Relaxed structures: CaSc4Ga5

In CaSc4Ga5, a fraction x of the Ca atoms was replaced by Ba. Every composition used one cell of 20 atoms with 2 of these sites, and the atoms and the lattice relaxed.

CaSc4Ga5 (P4/mmm), relaxed in PBEsol (VASP):
{"group": "P4/mmm", "cell": {"a": 3.367, "c": 16.848}, "sites": [["Ca", "1a", 0, 0, 0], ["Ga", "1d", 0.5, 0.5, 0.5], ["Ga", "2h", 0.5, 0.5, 0.1176], ["Ga", "2h", 0.5, 0.5, 0.3082], ["Sc", "2g", 0, 0, 0.2111], ["Sc", "2g", 0, 0, 0.4039]]}

BaCaSc8Ga10 (I4/mmm), relaxed in PBEsol (VASP):
{"group": "I4/mmm", "cell": {"a": 4.825, "c": 34.01}, "sites": [["Ba", "2a", 0, 0, 0], ["Ca", "2b", 0, 0, 0.5], ["Ga", "4d", 0, 0.5, 0.25], ["Ga", "8g", 0, 0.5, 0.0649], ["Ga", "8g", 0, 0.5, 0.1562], ["Sc", "4e", 0, 0, 0.1109], ["Sc", "4e", 0, 0, 0.2038], ["Sc", "4e", 0, 0, 0.2979], ["Sc", "4e", 0, 0, 0.3932]]}

BaSc4Ga5 (P4/mmm), relaxed in r2SCAN (VASP):
{"group": "P4/mmm", "cell": {"a": 3.474, "c": 17.424}, "sites": [["Ba", "1a", 0, 0, 0], ["Ga", "1d", 0.5, 0.5, 0.5], ["Ga", "2h", 0.5, 0.5, 0.1398], ["Ga", "2h", 0.5, 0.5, 0.3162], ["Sc", "2g", 0, 0, 0.2242], ["Sc", "2g", 0, 0, 0.4081]]}

BaSc4Ga5 (P4/mmm), relaxed in PBEsol (VASP):
{"group": "P4/mmm", "cell": {"a": 3.421, "c": 17.334}, "sites": [["Ba", "1a", 0, 0, 0], ["Ga", "1d", 0.5, 0.5, 0.5], ["Ga", "2h", 0.5, 0.5, 0.1383], ["Ga", "2h", 0.5, 0.5, 0.3165], ["Sc", "2g", 0, 0, 0.2239], ["Sc", "2g", 0, 0, 0.4082]]}
